Trigonal VGaS2 from first principles

VGaS2 was derived from VGaO2 (R-3m) by replacing O by S.

Method
We optimised the atoms and lattice with plane-wave r2SCAN in VASP, keeping the symmetry. We then ran the hybrid HSE06 (VASP) on the result. For comparison we relaxed it with PBEsol (VASP) and the machine-learned potential PET-OMAD-S.

Computing times, on virtual CPUs of a shared Intel Xeon server
Method | k-points | One run
r2SCAN (VASP) | 13×13×13 | not given
PBEsol (VASP) | 13×13×13 | not given
mBEEF (VASP) | 13×13×13 | not given
HSE06 (VASP) | 10×10×10 | not given
PET-OMAD-S | n/a | under 1 s on 1 CPU
PBEsol+DMFT (w2dynamics) | 12×12×12 | 6.6 min on 8 CPUs
One run is the wall time to compute the 4-atom cell from scratch, at fixed geometry with those k-points, plus any analysis of its bands, orbitals and charges, which differs between methods. HSE06 (VASP) takes its exact exchange from every second k-point along each axis. DMFT's k-points and times are for primitive cells, which can have fewer atoms, and one run covers its bands and all the iterations of its loop.

The formation energy's elemental references include the S8 molecule. The Fermi velocity is from interpolated bands, which at times puts it 10 to 20% too low. HSE06 tends to make a metal's bands too wide and its moments too large, so a GGA is often nearer to measurement. The density of states is a broadened average over interpolated bands, and can be 20% or more from the value at the Fermi level itself.

Properties
Method | Formation energy (eV/atom) | Volume per atom (Å³) | Density of states at E_F (states/eV per atom) | Mean Fermi velocity (10⁵ m/s)
r2SCAN | −0.719 | 17.91 | 0.51 | 4.5
HSE06 | n/a | n/a | 0.34 | 6.6
PBEsol | −0.718 | 17.04 | 0.45 | 4.8
PET-OMAD-S | n/a | 16.98 | n/a | n/a

It has no band gap in r2SCAN. It has none in HSE06 either. Dynamical mean-field theory (PBEsol+DMFT in w2dynamics; U = 5.8 eV and J = 0.64 eV on V d; a static U of 3 eV on S p) describes the paramagnet at 600 K. Such results depend on U and J, and some true Mott insulators stay metals. The paramagnet is a Fermi liquid. It has a mass enhancement of 1.3 and no large unscreened d moment.

Stability
At 0 K, PET-OMAD-S finds it unstable, with imaginary vibration at the zone centre (down to 39i cm⁻¹).

Structure
The crystal is trigonal (R-3m). Its primitive cell in POSCAR format:
VGaS2
1.0
-1.5817 2.7396 0
1.5817 2.7396 0
-1.5817 -0.9132 -8.266
S V Ga
2 1 1
Direct
0.1081 0.7838 0.6758
0.8919 0.2162 0.3242
0.5 0 0.5
0 0 0